Relaxed structures: TiIrSi

One point defect at a time was put into TiIrSi: Si-on-Ti antisite; Ir vacancy; Si-on-Ir antisite. The perfect cell has 24 atoms. Its lattice was held, and the atoms relaxed.

TiIrSi (Pnma), relaxed in PBEsol (VASP):
{"group": "Pnma", "cell": {"a": 6.209, "b": 3.845, "c": 7.185}, "sites": [["Ir", "4c", 0.1561, 0.25, 0.4392], ["Si", "4c", 0.2295, 0.75, 0.6242], ["Ti", "4c", 0.0231, 0.25, 0.8196]]}

A neutral Si-on-Ti antisite in TiIrSi (Pnma), 24-atom cell, relaxed in PBEsol (VASP):
24
Lattice="-6.2094 3.8451 0 6.2094 3.8451 0 0 -3.8451 -7.1849" pbc="T T T"
Ir 2.073 -1.025 -6.751
Ir -4.137 -0.898 -6.751
Si 0.335 -2.884 -6.318
Si -1.718 -0.92 -6.224
Si -1.718 2.843 -6.224
Ti 0.12 0.961 -5.883
Ti 3.232 0.961 -4.857
Ti -2.973 0.961 -4.804
Si 1.372 -1.005 -4.483
Si 1.372 2.928 -4.483
Ir -1.012 -0.935 -3.991
Ir -1.012 2.858 -3.991
Ir 0.963 0.961 -3.219
Ir 0.958 4.806 -3.07
Si -1.439 4.806 -2.676
Si -1.409 0.961 -2.645
Ti -3.247 2.786 -2.318
Ti 2.962 2.981 -2.318
Ti -0.131 2.909 -1.286
Ti -0.131 6.703 -1.286
Si 1.809 0.961 -1.095
Si 1.689 4.806 -0.819
Ir -2.132 4.806 -0.415
Ir 4.176 4.806 -0.311

A neutral Ir vacancy in TiIrSi (Pnma), 24-atom cell, relaxed in PBEsol (VASP):
23
Lattice="-6.2094 3.8451 0 6.2094 3.8451 0 0 -3.8451 -7.1849" pbc="T T T"
Ir -4.08 -1.007 -6.734
Ir 2.129 -0.916 -6.734
Si -1.682 -0.951 -6.302
Si -1.682 2.874 -6.302
Ti 0.082 -2.884 -5.881
Ti 0.216 0.961 -5.865
Ti -3.008 0.961 -4.952
Ti 3.219 0.961 -4.878
Si 1.405 -1.11 -4.388
Si 1.405 3.032 -4.388
Ir -0.964 -0.946 -4.034
Ir -0.964 2.868 -4.034
Ir 0.985 0.961 -3.15
Si -1.467 0.961 -2.723
Si -1.258 4.806 -2.747
Ti 3.012 2.788 -2.265
Ti -3.198 2.98 -2.265
Ti -0.152 2.85 -1.308
Ti -0.152 6.763 -1.308
Si 1.618 4.806 -1.038
Si 1.667 0.961 -0.83
Ir -2.126 4.806 -0.465
Ir 4.026 4.806 -0.472

A neutral Si-on-Ir antisite in TiIrSi (Pnma), 24-atom cell, relaxed in PBEsol (VASP):
24
Lattice="-6.2094 3.8451 0 6.2094 3.8451 0 0 -3.8451 -7.1849" pbc="T T T"
Ir 2.165 -0.975 -6.742
Ir -4.045 -0.947 -6.742
Si -1.661 -0.953 -6.281
Si -1.661 2.875 -6.281
Ti 0.155 -2.884 -5.953
Ti 0.13 0.961 -5.898
Ti 3.29 0.961 -4.912
Ti -3.049 0.961 -4.826
Si 1.45 -0.943 -4.516
Si 1.45 2.865 -4.516
Ir -0.911 -1.001 -4.016
Ir -0.911 2.924 -4.016
Ir 0.976 0.961 -3.165
Si 0.959 4.806 -3.151
Si -1.427 0.961 -2.725
Si -1.556 4.806 -2.679
Ti -3.274 2.812 -2.297
Ti 2.935 2.956 -2.297
Ti -0.145 2.927 -1.312
Ti -0.145 6.686 -1.312
Si 1.683 0.961 -0.915
Si 1.656 4.806 -0.823
Ir -2.151 4.806 -0.407
Ir 4.089 4.806 -0.439
